Relaxed structures: TaNb2VC3

In TaNb2VC3, every V atom was replaced by Ti, Mo or Hf. Each began in the structure of TaNb2VC3, and the atoms and the lattice relaxed within its symmetry.

TaNb2HfC3 (R3m), held on the lattice of TaNb2VC3, relaxed in PBE:
{"group": "R3m", "cell": {"a": 3.107, "c": 29.893}, "sites": [["C", "3a", 0, 0, 0.0004], ["C", "3a", 0, 0, 0.2496], ["C", "3a", 0, 0, 0.7524], ["Hf", "3a", 0, 0, 0.873], ["Nb", "3a", 0, 0, 0.1242], ["Nb", "3a", 0, 0, 0.3766], ["Ta", "3a", 0, 0, 0.6238]]}
